Relaxed structures: Ta8Si3C

In Ta8Si3C, every Si atom was replaced by Co, Ni or Ge. Each began in the structure of Ta8Si3C, and the atoms and the lattice relaxed within its symmetry.

Ta8Si3C (P422), relaxed in r2SCAN+rVV10:
{"group": "P422", "cell": {"a": 6.012, "c": 5.031}, "sites": [["C", "1a", 0, 0, 0], ["Si", "1b", 0, 0, 0.5], ["Si", "1c", 0.5, 0.5, 0], ["Si", "1d", 0.5, 0.5, 0.5], ["Ta", "8p", 0.1554, 0.3265, 0.2429]]}

Ta8Co3C (P422), relaxed in PBEsol:
{"group": "P422", "cell": {"a": 5.945, "c": 4.926}, "sites": [["C", "1a", 0, 0, 0], ["Co", "1b", 0, 0, 0.5], ["Co", "1c", 0.5, 0.5, 0], ["Co", "1d", 0.5, 0.5, 0.5], ["Ta", "8p", 0.1576, 0.3319, 0.2446]]}

Ta8Co3C (P422), relaxed in r2SCAN+rVV10:
{"group": "P422", "cell": {"a": 5.956, "c": 4.946}, "sites": [["C", "1a", 0, 0, 0], ["Co", "1b", 0, 0, 0.5], ["Co", "1c", 0.5, 0.5, 0], ["Co", "1d", 0.5, 0.5, 0.5], ["Ta", "8p", 0.1582, 0.3324, 0.2453]]}

Ta8Ni3C (P422), relaxed in PBEsol:
{"group": "P422", "cell": {"a": 6.002, "c": 4.863}, "sites": [["C", "1a", 0, 0, 0], ["Ni", "1b", 0, 0, 0.5], ["Ni", "1c", 0.5, 0.5, 0], ["Ni", "1d", 0.5, 0.5, 0.5], ["Ta", "8p", 0.1537, 0.3323, 0.2434]]}

Ta8Ni3C (P422), relaxed in r2SCAN+rVV10:
{"group": "P422", "cell": {"a": 6.017, "c": 4.875}, "sites": [["C", "1a", 0, 0, 0], ["Ni", "1b", 0, 0, 0.5], ["Ni", "1c", 0.5, 0.5, 0], ["Ni", "1d", 0.5, 0.5, 0.5], ["Ta", "8p", 0.1543, 0.3329, 0.2439]]}

Ta8Ge3C (P422), relaxed in PBEsol:
{"group": "P422", "cell": {"a": 6.016, "c": 5.164}, "sites": [["C", "1a", 0, 0, 0], ["Ge", "1b", 0, 0, 0.5], ["Ge", "1c", 0.5, 0.5, 0], ["Ge", "1d", 0.5, 0.5, 0.5], ["Ta", "8p", 0.1499, 0.3249, 0.2382]]}

Ta8Ge3C (P422), relaxed in r2SCAN+rVV10:
{"group": "P422", "cell": {"a": 6.038, "c": 5.163}, "sites": [["C", "1a", 0, 0, 0], ["Ge", "1b", 0, 0, 0.5], ["Ge", "1c", 0.5, 0.5, 0], ["Ge", "1d", 0.5, 0.5, 0.5], ["Ta", "8p", 0.1504, 0.3252, 0.239]]}

Ta8Ge3C (P422), relaxed in HSE06:
{"group": "P422", "cell": {"a": 6.051, "c": 5.167}, "sites": [["C", "1a", 0, 0, 0], ["Ge", "1b", 0, 0, 0.5], ["Ge", "1c", 0.5, 0.5, 0], ["Ge", "1d", 0.5, 0.5, 0.5], ["Ta", "8p", 0.1507, 0.3243, 0.239]]}

Ta8Ni3C (P422), held on the lattice of Ta8Si3C, relaxed in r2SCAN:
{"group": "P422", "cell": {"a": 6.023, "c": 5.047}, "sites": [["C", "1a", 0, 0, 0], ["Ni", "1b", 0, 0, 0.5], ["Ni", "1c", 0.5, 0.5, 0], ["Ni", "1d", 0.5, 0.5, 0.5], ["Ta", "8p", 0.1542, 0.3316, 0.2425]]}

Ta8Ni3C (P422), held on the lattice of Ta8Si3C, relaxed in PBEsol:
{"group": "P422", "cell": {"a": 5.99, "c": 5.035}, "sites": [["C", "1a", 0, 0, 0], ["Ni", "1b", 0, 0, 0.5], ["Ni", "1c", 0.5, 0.5, 0], ["Ni", "1d", 0.5, 0.5, 0.5], ["Ta", "8p", 0.1537, 0.3309, 0.2419]]}

Ta8Ni3C (P422), held on the lattice of Ta8Si3C, relaxed in r2SCAN+rVV10:
{"group": "P422", "cell": {"a": 6.012, "c": 5.031}, "sites": [["C", "1a", 0, 0, 0], ["Ni", "1b", 0, 0, 0.5], ["Ni", "1c", 0.5, 0.5, 0], ["Ni", "1d", 0.5, 0.5, 0.5], ["Ta", "8p", 0.1543, 0.3317, 0.2427]]}
